Computed properties of HgZnSeTe (C2)

HgZnSeTe was modelled from CdZnSeTe (Cc) by replacing Cd by Hg, then rearranging the Zn and Hg atoms into a pattern of space group P1.

HSE06: hybrid DFT (VASP), gave the structure
r2SCAN: meta-GGA DFT (VASP), relaxed for itself
MACE-MPA-0+D3(BJ): machine-learned potential, relaxed for itself

Computing times, on virtual CPUs of a shared Intel Xeon server
Method | k-points | One run
HSE06 (VASP) | 2×2×2 | 5.1 min on 12 CPUs
r2SCAN (VASP) | 4×4×3 | 4.5 min on 8 CPUs
mBEEF (VASP) | 4×4×3 | 9.4 min on 4 CPUs
r2SCANh (VASP) | 2×2×2 | 3.6 min on 16 CPUs
MACE-MPA-0+D3(BJ) | n/a | under 1 s on 1 CPU
One run is the wall time to compute the 16-atom cell from scratch, at fixed geometry with those k-points, plus any analysis of its bands, orbitals and charges, which differs between methods. Semilocal runs correct the energies, forces and stresses of HSE06 (VASP) for a coarse k-mesh, and a single run's time leaves them out.

Spin-orbit coupling is left out of the properties listed below, though the crystal holds Hg and Te. The HSE06 k-mesh is coarse, which can put its gap about 0.05 eV off.

Monoclinic, C2 (No. 5), with a = 8.689 Å, b = 12.280 Å, c = 8.702 Å, β = 90.1°
Zn 4c (0.011, 0.3751, 0.770), 4c (0.236, 0.1246, 0.011)
Hg 4c (0.010, 0.8754, 0.249), 4c (0.255, 0.1244, 0.491)
Se 2a (0, 0.2466, 0), 2b (0, 0.7537, 1/2), 4c (0.261, 0.0003, 0.235)
Te 4c (0.241, 0.5001, 0.238), 2b (0, 0.2658, 1/2), 2a (0, 0.7341, 0)

At 0 K, MACE-MPA-0+D3(BJ) finds no imaginary vibration at the zone centre. In HSE06 another ordering, of space group Cc, lies 13 meV/atom lower.

Property | Method and value
Band gap (eV) | HSE06 gives 0.83, r2SCAN gives 0.37
Formation energy (eV/atom) | HSE06 gives −0.490, r2SCAN gives −0.430, MACE-MPA-0+D3(BJ) gives −0.312
Volume per atom (Å³) | HSE06 gives 29.01, r2SCAN gives 28.82, MACE-MPA-0+D3(BJ) gives 28.71
Bulk modulus (GPa) | MACE-MPA-0+D3(BJ) gives 48

In HSE06 the valence edge is mainly Te p and Se p; the conduction edge is mainly Hg s, Te s and Zn s. PBEsol in the program GPAW disagrees on the band gap, giving 0.00 eV.